Relaxed structures: Cu3Sn

The outermost plane of Sn on both faces of a (001) film of Cu3Sn was replaced by Al, Ti or In. The film has 16 atoms in its cell. They relaxed, at the in-plane lattice that an earlier step gave it.

A (001) film of Cu3Sn, about 10 Å thick, relaxed in PBEsol:
16
Lattice="4.2557 0 0 0 5.4372 0 0 0 21.073" pbc="T T F"
Sn 2.128 0 6.484
Cu 2.128 2.719 6.932
Cu 0 1.361 7.394
Cu 0 4.076 7.394
Cu 2.128 1.283 8.953
Cu 2.128 4.154 8.953
Cu 0 0 9.604
Sn 0 2.719 9.695
Sn 2.128 0 11.378
Cu 2.128 2.719 11.469
Cu 0 1.435 12.12
Cu 0 4.002 12.12
Cu 2.128 1.358 13.679
Cu 2.128 4.08 13.679
Cu 0 0 14.141
Sn 0 2.719 14.589

A (001) film of Cu3Sn, about 10 Å thick, relaxed in r2SCAN:
16
Lattice="4.2557 0 0 0 5.4372 0 0 0 21.073" pbc="T T F"
Sn 2.128 0 6.424
Cu 2.128 2.719 6.897
Cu 0 1.348 7.378
Cu 0 4.089 7.378
Cu 2.128 1.28 8.924
Cu 2.128 4.157 8.924
Cu 0 0 9.605
Sn 0 2.719 9.687
Sn 2.128 0 11.386
Cu 2.128 2.719 11.468
Cu 0 1.438 12.149
Cu 0 3.999 12.149
Cu 2.128 1.371 13.695
Cu 2.128 4.066 13.695
Cu 0 0 14.176
Sn 0 2.719 14.649

A (001) film of Cu3Sn, about 10 Å thick, with Al for the outermost Sn, relaxed in PBEsol:
16
Lattice="4.2557 0 0 0 5.4372 0 0 0 21.105" pbc="T T F"
Al 2.128 0 6.842
Cu 2.128 2.719 6.963
Cu 0 1.309 7.357
Cu 0 4.128 7.357
Cu 2.128 1.301 8.986
Cu 2.128 4.137 8.986
Cu 0 0 9.629
Sn 0 2.719 9.69
Sn 2.128 0 11.415
Cu 2.128 2.719 11.476
Cu 0 1.418 12.119
Cu 0 4.019 12.119
Cu 2.128 1.41 13.748
Cu 2.128 4.028 13.748
Cu 0 0 14.142
Al 0 2.719 14.263

A (001) film of Cu3Sn, about 10 Å thick, with Al for the outermost Sn, relaxed in r2SCAN:
16
Lattice="4.2557 0 0 0 5.4372 0 0 0 21.105" pbc="T T F"
Al 2.128 0 6.813
Cu 2.128 2.719 6.933
Cu 0 1.296 7.335
Cu 0 4.141 7.335
Cu 2.128 1.299 8.965
Cu 2.128 4.138 8.965
Cu 0 0 9.636
Sn 0 2.719 9.677
Sn 2.128 0 11.428
Cu 2.128 2.719 11.469
Cu 0 1.42 12.14
Cu 0 4.018 12.14
Cu 2.128 1.423 13.77
Cu 2.128 4.014 13.77
Cu 0 0 14.172
Al 0 2.719 14.292

A (001) film of Cu3Sn, about 10 Å thick, with Ti for the outermost Sn, relaxed in PBEsol:
16
Lattice="4.2557 0 0 0 5.4372 0 0 0 21.105" pbc="T T F"
Ti 2.128 0 6.762
Cu 2.128 2.719 6.954
Cu 0 1.389 7.339
Cu 0 4.048 7.339
Cu 2.128 1.313 8.945
Cu 2.128 4.124 8.945
Cu 0 0 9.472
Sn 0 2.719 9.792
Sn 2.128 0 11.313
Cu 2.128 2.719 11.633
Cu 0 1.406 12.16
Cu 0 4.032 12.16
Cu 2.128 1.33 13.766
Cu 2.128 4.108 13.766
Cu 0 0 14.151
Ti 0 2.719 14.343

A (001) film of Cu3Sn, about 10 Å thick, with Ti for the outermost Sn, relaxed in r2SCAN:
16
Lattice="4.2557 0 0 0 5.4372 0 0 0 21.105" pbc="T T F"
Ti 2.128 0 6.719
Cu 2.128 2.719 6.93
Cu 0 1.39 7.316
Cu 0 4.048 7.316
Cu 2.128 1.311 8.925
Cu 2.128 4.126 8.925
Cu 0 0 9.463
Sn 0 2.719 9.788
Sn 2.128 0 11.317
Cu 2.128 2.719 11.642
Cu 0 1.407 12.18
Cu 0 4.03 12.18
Cu 2.128 1.329 13.789
Cu 2.128 4.108 13.789
Cu 0 0 14.175
Ti 0 2.719 14.386

A (001) film of Cu3Sn, about 10 Å thick, with In for the outermost Sn, relaxed in PBEsol:
16
Lattice="4.2557 0 0 0 5.4372 0 0 0 21.105" pbc="T T F"
In 2.128 0 6.507
Cu 2.128 2.719 6.867
Cu 0 1.411 7.371
Cu 0 4.026 7.371
Cu 2.128 1.325 8.936
Cu 2.128 4.112 8.936
Cu 0 0 9.528
Sn 0 2.719 9.776
Sn 2.128 0 11.329
Cu 2.128 2.719 11.577
Cu 0 1.394 12.169
Cu 0 4.044 12.169
Cu 2.128 1.308 13.734
Cu 2.128 4.129 13.734
Cu 0 0 14.238
In 0 2.719 14.598

A (001) film of Cu3Sn, about 10 Å thick, with In for the outermost Sn, relaxed in r2SCAN:
16
Lattice="4.2557 0 0 0 5.4372 0 0 0 21.105" pbc="T T F"
In 2.128 0 6.457
Cu 2.128 2.719 6.826
Cu 0 1.405 7.347
Cu 0 4.033 7.347
Cu 2.128 1.324 8.913
Cu 2.128 4.113 8.913
Cu 0 0 9.519
Sn 0 2.719 9.77
Sn 2.128 0 11.335
Cu 2.128 2.719 11.586
Cu 0 1.394 12.192
Cu 0 4.043 12.192
Cu 2.128 1.314 13.758
Cu 2.128 4.123 13.758
Cu 0 0 14.279
In 0 2.719 14.648
